BaMn2O4 (Cmcm)

The starting structure is that of BaFe2O4 (Cmc21), with Fe replaced by Mn.

VASP relaxed the atoms and the lattice in PBE+U, with PBE PAW potentials (O, Mn_pv, Ba_sv_GW), a 520 eV cutoff, Gaussian smearing of 0.05 eV, U = 3.9 eV on Mn d and 3×3×6 k-points along the computed cell's own vectors. r2SCAN was run once at that geometry, with no U, from the same starting spins. The spins are collinear and spin–orbit coupling is left out, so no moment has an orbital part. An atom's moment is the part within a sphere round it, so the atoms' moments needn't add up to the cell's. In a test, such moments on V to Ni lay typically 0.2 to 0.4 μB from measured ordered moments. In a test, a search of spin orders like the one below ended with antiparallel spins for three in four known antiferromagnets, and with parallel ones for seven in eight ferromagnets.

Computing times, on virtual CPUs of a shared Intel Xeon server
Method | k-points | Work | Runs | Total CPU time
PBE+U (VASP) | 3×3×6 | 1 cell of 28 atoms, relaxed | 6 | 7.4 h
r2SCAN (VASP) | 3×3×6 | 1 cell of 28 atoms, fixed geometry | 1 | 2.8 h
A total includes any relaxation, mostly from another method's geometry, and further runs for band edges, spin states, other properties or references, whose cells and meshes can differ.

The atoms moved far, or the cell changed much in shape, as it relaxed. So its bonds may not be those of the starting structure. In a metal, r2SCAN tends to overstate moments. The PBE+U formation energy is against the pure elements, each relaxed by the same method but with no U on Mn. It includes the fitted corrections of Wang et al. (2021) that the Materials Project uses: −0.687 eV for each O and −1.668 eV for each Mn. In a test on known compounds, such values lay typically 0.05 eV per atom from measured enthalpies, and over 0.18 in one case of ten. It doesn't show whether the crystal is stable against other compounds.

The crystal is orthorhombic (Cmcm). Its 28-atom cell in JSON:
{"lattice_angstrom": [[4.2976, -11.6419, 0.0], [4.2976, 11.6419, 0.0], [0.0, 0.0, 4.1515]], "species": ["O", "O", "O", "O", "O", "O", "O", "O", "O", "O", "O", "O", "O", "O", "O", "O", "Mn", "Mn", "Mn", "Mn", "Mn", "Mn", "Mn", "Mn", "Ba", "Ba", "Ba", "Ba"], "fractional": [[0.3052, 0.6948, 0.8154], [0.6948, 0.3052, 0.3154], [0.4452, 0.5548, 0.8154], [0.5548, 0.4452, 0.3154], [0.4442, 0.0207, 0.8154], [0.5558, 0.9793, 0.3154], [0.9793, 0.5558, 0.8154], [0.0207, 0.4442, 0.3154], [0.3355, 0.0854, 0.3154], [0.6645, 0.9146, 0.8154], [0.9146, 0.6645, 0.3154], [0.0854, 0.3355, 0.8154], [0.2003, 0.2761, 0.3154], [0.7997, 0.7239, 0.8154], [0.7239, 0.7997, 0.3154], [0.2761, 0.2003, 0.8154], [0.4824, 0.0719, 0.3154], [0.5176, 0.9281, 0.8154], [0.9281, 0.5176, 0.3154], [0.0719, 0.4824, 0.8154], [0.319, 0.2296, 0.3154], [0.681, 0.7704, 0.8154], [0.7704, 0.681, 0.3154], [0.2296, 0.319, 0.8154], [0.6236, 0.3764, 0.8154], [0.3764, 0.6236, 0.3154], [0.1271, 0.8729, 0.8154], [0.8729, 0.1271, 0.3154]]}

Spin moments in μB, in the same order of atoms:
PBE+U: 0.02 0.02 0.00 0.00 −0.08 −0.08 −0.08 −0.08 −0.07 −0.07 −0.07 −0.07 −0.09 −0.09 −0.09 −0.09 3.96 3.96 3.96 3.96 3.96 3.96 3.96 3.96 0.00 0.00 0.00 0.00
r2SCAN: 0.10 0.10 0.09 0.09 0.00 0.00 0.00 0.00 0.00 0.00 0.00 0.00 0.00 0.00 0.00 0.00 3.78 3.78 3.78 3.78 3.78 3.78 3.78 3.78 0.00 0.00 0.01 0.01

Net spin moment of the 28-atom cell: PBE+U gives 32.00 μB, r2SCAN gives 32.00 μB
Formation energy: PBE+U gives −2.275 eV/atom
Volume: PBE+U gives 14.84 Å³ per atom

In PBE+U the state given has parallel spins, and no gap or one of under 0.1 eV. Its spins started with sizes of 5 μB on Mn. The crystal was first relaxed from a start with parallel spins, and two other patterns of signs were then tried at that geometry. The first state is the one given. The nearest other had antiparallel spins that cancel, and lay 21 meV per atom of Mn above it. An order that wasn't tried may lie lower. The relaxation kept the symmetry of the atoms and their starting spins. Any distortions of under 0.02 Å were then averaged out. The crystal started in the space group Cmc21 and ended in Cmcm.